Relaxed structures: ZnGeAs2

In ZnGeAs2, one Zn atom in 8 was replaced by Al or Cd. All runs used one cell of 32 atoms, in which the atoms and the lattice relaxed.

Al substituting for Zn in ZnGeAs2 (I-42d), 1 in 8, relaxed in r2SCAN (VASP):
{"group": "I-4", "cell": {"a": 8.062, "c": 22.493}, "sites": [["Al", "2a", 0, 0, 0], ["As", "8g", 0, 0.2488, 0.437], ["As", "8g", 0.0001, 0.7486, 0.937], ["As", "8g", 0.0006, 0.2517, 0.6871], ["As", "8g", 0.0008, 0.7504, 0.1884], ["Ge", "4e", 0, 0, 0.2511], ["Ge", "4f", 0, 0.5, 0.002], ["Ge", "8g", 0.2475, 0.252, 0.1258], ["Zn", "2b", 0, 0, 0.5], ["Zn", "2c", 0, 0.5, 0.25], ["Zn", "2d", 0, 0.5, 0.75], ["Zn", "8g", 0.2482, 0.2512, 0.3741]]}

Al substituting for Zn in ZnGeAs2 (I-42d), 1 in 8, relaxed in PBE (GPAW):
{"group": "I-4", "cell": {"a": 8.169, "c": 22.796}, "sites": [["Al", "2a", 0, 0, 0], ["As", "8g", 0, 0.2523, 0.687], ["As", "8g", 0.0001, 0.2512, 0.9369], ["As", "8g", 0.0005, 0.248, 0.437], ["As", "8g", 0.001, 0.7498, 0.1884], ["Ge", "4e", 0, 0, 0.2511], ["Ge", "4f", 0, 0.5, 0.0022], ["Ge", "8g", 0.2478, 0.2521, 0.1258], ["Zn", "2b", 0, 0, 0.5], ["Zn", "2c", 0, 0.5, 0.25], ["Zn", "2d", 0, 0.5, 0.75], ["Zn", "8g", 0.2484, 0.2514, 0.3743]]}

Cd substituting for Zn in ZnGeAs2 (I-42d), 1 in 8, relaxed in r2SCAN (VASP):
{"group": "I-4", "cell": {"a": 8.085, "c": 22.419}, "sites": [["As", "8g", 0.0001, 0.2464, 0.6891], ["As", "8g", 0.0003, 0.7385, 0.9334], ["As", "8g", 0.0011, 0.7493, 0.4381], ["As", "8g", 0.0018, 0.2504, 0.1869], ["Cd", "2a", 0, 0, 0], ["Ge", "4e", 0, 0, 0.2482], ["Ge", "4f", 0, 0.5, 0.5009], ["Ge", "8g", 0.2469, 0.2474, 0.6259], ["Zn", "2b", 0, 0, 0.5], ["Zn", "2c", 0, 0.5, 0.25], ["Zn", "2d", 0, 0.5, 0.75], ["Zn", "8g", 0.2455, 0.2488, 0.3739]]}

Cd substituting for Zn in ZnGeAs2 (I-42d), 1 in 8, relaxed in PBE (GPAW):
{"group": "I-4", "cell": {"a": 8.199, "c": 22.715}, "sites": [["As", "8g", 0.0003, 0.7528, 0.689], ["As", "8g", 0.0004, 0.2603, 0.9336], ["As", "8g", 0.0005, 0.7499, 0.438], ["As", "8g", 0.0012, 0.2509, 0.187], ["Cd", "2a", 0, 0, 0], ["Ge", "4e", 0, 0, 0.2483], ["Ge", "4f", 0, 0.5, 0.5009], ["Ge", "8g", 0.2472, 0.2475, 0.6258], ["Zn", "2b", 0, 0, 0.5], ["Zn", "2c", 0, 0.5, 0.25], ["Zn", "2d", 0, 0.5, 0.75], ["Zn", "8g", 0.2456, 0.2488, 0.3738]]}
